Crystal record: ZnSb2Se (R3m)

ZnSb2Se was modelled from ZnSb2Te (R3m) by replacing Te by Se.

How was it computed?
The geometry is from r2SCAN+D3(BJ) (our DFT code, 500 eV cutoff) under symmetry constraints. Single-point runs followed with the hybrid HISS+SOC (our DFT code). Values from the hybrid HSE06+D3(BJ) (our DFT code) and rVV10 (our DFT code) follow a separate relaxation.

Computing times, on virtual CPUs of a shared AMD EPYC server
Method | k-points | One run
r2SCAN+D3(BJ) (our DFT code) | 9×9×9 | 71 s on 1 CPU
r2SCAN+D3(BJ) (GPAW) | 9×9×9 | not given
rVV10 (our DFT code) | 9×9×9 | 61 s on 1 CPU
r2SCAN+D3(BJ) (GPAW, second run) | 9×9×9 | not given
HISS+SOC (our DFT code) | 5×5×5 | 2.4 min on 4 CPUs
HSE06+D3(BJ) (our DFT code) | 4×4×4 | 46 s on 1 CPU
One run is the wall time to compute the 4-atom cell from scratch, at fixed geometry with those k-points, plus any analysis of its bands, orbitals and charges, which differs between methods. Semilocal runs correct the energies, forces and stresses of HSE06+D3(BJ) (our DFT code) for a coarse k-mesh, and a single run's time leaves them out.

HSE06+D3(BJ) (our DFT code): In tests on layered crystals, this functional made a layer's own lattice about 1% too small, and put the layers about 3% too close. HISS is a doubly range-separated hybrid on PBE, with exact exchange only at middle range. The HSE06+D3(BJ) k-mesh is coarse, which can put its gap about 0.1 eV off.

Where are the atoms?
The crystal is trigonal (R3m). Its primitive cell in extended XYZ format, in Å:
4
Lattice="4.0645 0 0 -2.0322 -3.5199 0 0 2.3466 -7.9972" pbc="T T T"
Zn 2.032 -1.173 -7.89
Sb 0 0 -2.675
Sb 2.032 -1.173 -4.279
Se 2.032 1.173 -7.255

Zn has 1 Sb at 2.78 and 3 Se at 2.43 Å.

What does the calculation predict?
Band gap (eV): r2SCAN+D3(BJ) gives 0.27, HSE06+D3(BJ) gives 0.41, rVV10 gives 0.13, HISS+SOC gives 0.52
Formation energy (eV/atom): r2SCAN+D3(BJ) gives −0.290, HSE06+D3(BJ) gives −0.260, rVV10 gives −0.229
Volume per atom (Å³): r2SCAN+D3(BJ) gives 28.60, HSE06+D3(BJ) gives 27.14, rVV10 gives 30.04
Bulk modulus (GPa): rVV10 gives 33
Harmonic-mean electron mass (m_e): HSE06+D3(BJ) gives 0.214
Harmonic-mean hole mass (m_e): HSE06+D3(BJ) gives 0.20
Shear modulus (GPa): rVV10 gives 16
Highest TO phonon at Γ (cm⁻¹): r2SCAN+D3(BJ) gives 219, rVV10 gives 198

What is known of its stability?
At 0 K, r2SCAN+D3(BJ) finds no imaginary vibration at the zone centre.